Relaxed structures: Zr2CN

The amount of B in Zr2CN was varied, by putting it in place of one C atom in cells of 28 and 16 atoms. In each cell the atoms and the lattice relaxed.

B substituting for C in Zr2CN (R-3m), 14.3% B, relaxed in PBEsol (VASP):
{"group": "R-3", "cell": {"a": 8.658, "c": 16.044}, "sites": [["B", "3a", 0, 0, 0], ["C", "18f", 0.0467, 0.8098, 0.6667], ["N", "3b", 0, 0, 0.5], ["N", "18f", 0.0491, 0.8102, 0.1669], ["Zr", "6c", 0, 0, 0.2507], ["Zr", "18f", 0.0474, 0.8097, 0.4158], ["Zr", "18f", 0.0482, 0.8073, 0.9162]]}

B substituting for C in Zr2CN (R-3m), 25% B, relaxed in PBEsol (VASP):
{"group": "R-3m", "cell": {"a": 6.56, "c": 16.063}, "sites": [["B", "3a", 0, 0, 0], ["C", "9e", 0, 0.5, 0], ["N", "3b", 0, 0, 0.5], ["N", "9d", 0, 0.5, 0.5], ["Zr", "6c", 0, 0, 0.2509], ["Zr", "18h", 0.0023, 0.5011, 0.2496]]}
